Relaxed structures: W2MoSi6

A uniaxial stress strained W2MoSi6 along [100]. Positive strain is tensile. Indices refer to the conventional cell of the ordered crystal (C222). On the hexagonal axes of the simpler crystal in which Mo and W aren't told apart, [100] is of the type <11-20>. The atoms and the rest of the lattice relaxed, so that the only stress is the imposed one.

W2MoSi6 (C222), +1.5% uniaxial strain along [100], relaxed in PBEsol (VASP):
{"group": "C222", "cell": {"a": 4.645, "b": 7.923, "c": 6.565}, "sites": [["Mo", "2b", 0, 0.5, 0], ["Si", "4g", 0, 0.1635, 0], ["Si", "8l", 0.2465, 0.0817, 0.6674], ["W", "4k", 0.25, 0.25, 0.3331]]}

W2MoSi6 (C222), +3% uniaxial strain along [100], relaxed in PBEsol (VASP):
{"group": "C222", "cell": {"a": 4.713, "b": 7.917, "c": 6.536}, "sites": [["Mo", "2b", 0, 0.5, 0], ["Si", "4g", 0, 0.1638, 0], ["Si", "8l", 0.2461, 0.0815, 0.6674], ["W", "4k", 0.25, 0.25, 0.3331]]}

W2MoSi6 (C222), +4.5% uniaxial strain along [100], relaxed in PBEsol (VASP):
{"group": "C222", "cell": {"a": 4.782, "b": 7.912, "c": 6.508}, "sites": [["Mo", "2b", 0, 0.5, 0], ["Si", "4g", 0, 0.1642, 0], ["Si", "8l", 0.2458, 0.0813, 0.6674], ["W", "4k", 0.25, 0.25, 0.3332]]}

W2MoSi6 (C222), +4.5% uniaxial strain along [100], other dimensions held, relaxed in PBEsol (VASP):
{"group": "C222", "cell": {"a": 4.782, "b": 7.933, "c": 6.593}, "sites": [["Mo", "2b", 0, 0.5, 0], ["Si", "4g", 0, 0.1643, 0], ["Si", "8l", 0.2462, 0.0815, 0.6672], ["W", "4k", 0.25, 0.25, 0.3332]]}
